Computed properties of CsMg3CdBi3 (Pmm2)

This crystal was derived from CsMg3CdAs3 (Pmm2) by replacing As by Bi.

VASP relaxed the cell in r2SCAN, with PBE PAW potentials (Mg, Cd, Cs_sv, Bi_d), a 450 eV cutoff, Gaussian smearing of 0.02 eV. That geometry also served for the hybrid HSE06 (VASP). A copy was also relaxed with PBEsol (VASP) and the machine-learned potential MACE-MPA-0.

Computing times, on virtual CPUs of a shared Intel Xeon server
Method | k-points | One run
r2SCAN (VASP) | 6×6×2 | not given
r2SCAN (GPAW) | 6×6×2 | 5.4 min on 8 CPUs
PBEsol (VASP) | 6×6×2 | not given
r2SCAN+D3(BJ) (VASP) | 6×6×2 | not given
SCAN0 (VASP) | 3×3×1 | not given
HSE06 (VASP) | 3×3×1 | not given
MACE-MPA-0 | n/a | under 1 s on 1 CPU
One run is the wall time to compute the 8-atom cell from scratch, at fixed geometry with those k-points, plus any analysis of its bands, orbitals and charges, which differs between methods.

Spin-orbit coupling is left out of the properties listed below, though the crystal holds Bi.

The crystal is orthorhombic (Pmm2). Its primitive cell in POSCAR format:
CsMg3CdBi3
1.0
4.8053 0 0
0 4.8232 0
0 0 11.7088
Mg Bi Cd Cs
3 3 1 1
Direct
0 0.5 0.3368
0.5 0 0.3368
0.5 0 0.6574
0 0 0.4937
0.5 0.5 0.1993
0.5 0.5 0.8007
0 0.5 0.6594
0 0 0.9998

Property | r2SCAN | HSE06 | PBEsol | MACE-MPA-0
Band gap (eV) | 0.75 | 0.92 | 0.36 | n/a
Formation energy (eV/atom) | −0.426 | n/a | −0.316 | −0.296
Volume per atom (Å³) | 33.92 | n/a | 32.77 | 34.82
Bulk modulus (GPa) | 22 | n/a | 23 | 20
Harmonic-mean electron mass (m_e) | 0.108 | n/a | 0.058 | n/a
Harmonic-mean hole mass (m_e) | 0.28 | n/a | 0.53 | n/a
Shear modulus (GPa) | 14 | n/a | 13 | 9
Debye temperature from elasticity (K) | 157 | n/a | 153 | 128

In r2SCAN the gap is direct; the valence edge is mainly Bi p. SCAN0 typically makes a semiconductor's gap 0.7 eV too wide. The hybrid SCAN0 in the program VASP disagrees on the band gap, giving 1.52 eV.

At 0 K, PBEsol finds no imaginary vibration at the zone centre, though MACE-MPA-0 finds a vibration that is very soft or unstable.